Relaxed structures: Pb2HfNbO6

The Nb and Hf atoms of Pb2HfNbO6 were arranged in different patterns on the sites that they share. All patterns used one cell of 20 atoms with 4 of these sites, and the atoms and the lattice relaxed.

Pb2HfNbO6 (I4/mmm), relaxed in r2SCAN:
{"group": "I4/mmm", "cell": {"a": 5.792, "c": 8.197}, "sites": [["Hf", "2b", 0, 0, 0.5], ["Nb", "2a", 0, 0, 0], ["O", "4e", 0, 0, 0.2461], ["O", "8h", 0.2461, 0.2461, 0], ["Pb", "4d", 0, 0.5, 0.25]]}

Pb2HfNbO6 (I4/mmm), relaxed in PBEsol:
{"group": "I4/mmm", "cell": {"a": 5.769, "c": 8.162}, "sites": [["Hf", "2b", 0, 0, 0.5], ["Nb", "2a", 0, 0, 0], ["O", "4e", 0, 0, 0.2458], ["O", "8h", 0.2458, 0.2458, 0], ["Pb", "4d", 0, 0.5, 0.25]]}

Pb2HfNbO6 (P4/mmm), P4/mmm order with 67% unlike pairs, relaxed in r2SCAN:
{"group": "P4/mmm", "cell": {"a": 5.794, "c": 4.098}, "sites": [["Hf", "1a", 0, 0, 0], ["Nb", "1c", 0.5, 0.5, 0], ["O", "1b", 0, 0, 0.5], ["O", "1d", 0.5, 0.5, 0.5], ["O", "4j", 0.2541, 0.2541, 0], ["Pb", "2e", 0, 0.5, 0.5]]}

Pb2HfNbO6 (P4/mmm), P4/mmm order with 67% unlike pairs, relaxed in PBEsol:
{"group": "P4/mmm", "cell": {"a": 5.77, "c": 4.082}, "sites": [["Hf", "1a", 0, 0, 0], ["Nb", "1c", 0.5, 0.5, 0], ["O", "1b", 0, 0, 0.5], ["O", "1d", 0.5, 0.5, 0.5], ["O", "4j", 0.2546, 0.2546, 0], ["Pb", "2e", 0, 0.5, 0.5]]}

Pb2HfNbO6 (P4/mmm), P4/mmm order with 33% unlike pairs, relaxed in r2SCAN:
{"group": "P4/mmm", "cell": {"a": 4.098, "c": 8.192}, "sites": [["Hf", "1b", 0, 0, 0.5], ["Nb", "1a", 0, 0, 0], ["O", "2e", 0, 0.5, 0.5], ["O", "2f", 0, 0.5, 0], ["O", "2g", 0, 0, 0.2453], ["Pb", "2h", 0.5, 0.5, 0.2503]]}

Pb2HfNbO6 (P4/mmm), P4/mmm order with 33% unlike pairs, relaxed in PBEsol:
{"group": "P4/mmm", "cell": {"a": 4.082, "c": 8.157}, "sites": [["Hf", "1b", 0, 0, 0.5], ["Nb", "1a", 0, 0, 0], ["O", "2e", 0, 0.5, 0.5], ["O", "2f", 0, 0.5, 0], ["O", "2g", 0, 0, 0.2449], ["Pb", "2h", 0.5, 0.5, 0.2508]]}
